Relaxed structures: ZrTiS2Se2

One point defect at a time was put into strained ZrTiS2Se2: S vacancy (next to 3 Ti); S vacancy (next to 3 Zr); Se interstitial. The perfect cell has 24 atoms. Its lattice was held, and the atoms relaxed.

ZrTiS2Se2 (P3m1), under -3% of biaxial strain in the (0001) plane, relaxed in PBE+D3(BJ) (GPAW):
{"group": "P3m1", "cell": {"a": 3.456, "c": 11.737}, "sites": [["S", "1b", "1/3", "2/3", 0.3581], ["S", "1c", "2/3", "1/3", 0.128], ["Se", "1b", "1/3", "2/3", 0.8761], ["Se", "1c", "2/3", "1/3", 0.6365], ["Ti", "1a", 0, 0, 0.0137], ["Zr", "1a", 0, 0, 0.4875]]}

A neutral S vacancy (next to 3 Ti) in ZrTiS2Se2 (P3m1), under -3% of biaxial strain in the (0001) plane, 24-atom cell, spin-polarized, relaxed in PBE+D3(BJ) (GPAW):
{"group": "P3m1", "cell": {"a": 6.911, "c": 11.737}, "sites": [["S", "1b", "1/3", "2/3", 0.6399], ["S", "3d", 0.0035, 0.5018, 0.8714], ["S", "3d", 0.332, 0.166, 0.6414], ["Se", "1a", 0, 0, 0.3612], ["Se", "1b", "1/3", "2/3", 0.1346], ["Se", "3d", 0.326, 0.163, 0.1181], ["Se", "3d", 0.501, 0.002, 0.3621], ["Ti", "1c", "2/3", "1/3", 0.986], ["Ti", "3d", 0.1805, 0.3609, 0.9939], ["Zr", "1c", "2/3", "1/3", 0.5132], ["Zr", "3d", 0.1667, 0.3333, 0.5107]]}

A neutral S vacancy (next to 3 Zr) in ZrTiS2Se2 (P3m1), under -3% of biaxial strain in the (0001) plane, 24-atom cell, spin-polarized, relaxed in PBE+D3(BJ) (GPAW):
{"group": "P3m1", "cell": {"a": 6.911, "c": 11.737}, "sites": [["S", "1c", "2/3", "1/3", 0.8736], ["S", "3d", 0.1662, 0.3324, 0.8731], ["S", "3d", 0.5013, 0.0026, 0.6402], ["Se", "1a", 0, 0, 0.1256], ["Se", "1c", "2/3", "1/3", 0.3641], ["Se", "3d", 0.0007, 0.5003, 0.1256], ["Se", "3d", 0.1655, 0.331, 0.3624], ["Ti", "1b", "1/3", "2/3", 0.9871], ["Ti", "3d", 0.3335, 0.1668, 0.9884], ["Zr", "1b", "1/3", "2/3", 0.5089], ["Zr", "3d", 0.3345, 0.1673, 0.5099]]}

A neutral Se interstitial in ZrTiS2Se2 (P3m1), under -3% of biaxial strain in the (0001) plane, 24-atom cell, spin-polarized, relaxed in PBE+D3(BJ) (GPAW):
{"group": "P3m1", "cell": {"a": 6.911, "c": 11.737}, "sites": [["S", "1a", 0, 0, 0.6523], ["S", "1c", "2/3", "1/3", 0.8664], ["S", "3d", 0.0008, 0.5004, 0.6529], ["S", "3d", 0.1728, 0.3457, 0.8641], ["Se", "1a", 0, 0, 0.1171], ["Se", "1b", "1/3", "2/3", 0.1985], ["Se", "1c", "2/3", "1/3", 0.3758], ["Se", "3d", 0.164, 0.3281, 0.3762], ["Se", "3d", 0.5259, 0.0517, 0.118], ["Ti", "1b", "1/3", "2/3", 0.9862], ["Ti", "3d", 0.3181, 0.1591, 0.9718], ["Zr", "1b", "1/3", "2/3", 0.5244], ["Zr", "3d", 0.3349, 0.1675, 0.5247]]}
